Crystal record: Rb2FCl (Pma2)

This crystal was derived from Tl2FCl (Pma2; itself made from TlF by substitution) by replacing Tl by Rb.

Structure relaxed by rev-vdW-DF2 in the program VASP. Also run on that structure: the hybrid HSE06@PBE (GPAW), r2SCAN (VASP) and LDA (GPAW).

Computing times, on virtual CPUs of a shared server
Method | k-points | One run
rev-vdW-DF2 (VASP) | 5×4×4 | not given
LDA (GPAW) | 5×4×4 | 4.9 min on 2 CPUs
r2SCAN (VASP) | 5×4×4 | not given
HSE06@PBE (GPAW) | 3×3×3 | 2.3 min on 4 CPUs
One run is the wall time to compute the 8-atom cell from scratch, at fixed geometry with those k-points, plus any analysis of its bands, orbitals and charges, which differs between methods.

A machine-learned potential finds that this structure, once disturbed, distorts and gains at least 10 meV per atom.

The crystal is orthorhombic (Pma2). Its primitive cell in extended XYZ format, in Å:
8
Lattice="6.207 0 0 0 6.2386 0 0 0 6.3296" pbc="T T T"
F 1.552 1.69 4.911
F 4.655 4.549 4.911
Cl 4.655 1.538 1.62
Cl 1.552 4.7 1.62
Rb 4.655 1.659 4.758
Rb 1.552 1.576 1.37
Rb 4.655 4.663 1.37
Rb 1.552 4.58 4.758

Property | Method and value
Band gap (eV) | rev-vdW-DF2 gives 4.73, HSE06@PBE gives 6.46, r2SCAN gives 5.51, LDA gives 4.57
Formation energy (eV/atom) | rev-vdW-DF2 gives −2.364
Volume per atom (Å³) | rev-vdW-DF2 gives 30.64
Harmonic-mean electron mass (m_e) | LDA gives 0.458

In rev-vdW-DF2 the gap is direct; the valence edge is mainly F p; the conduction edge is mainly Rb s.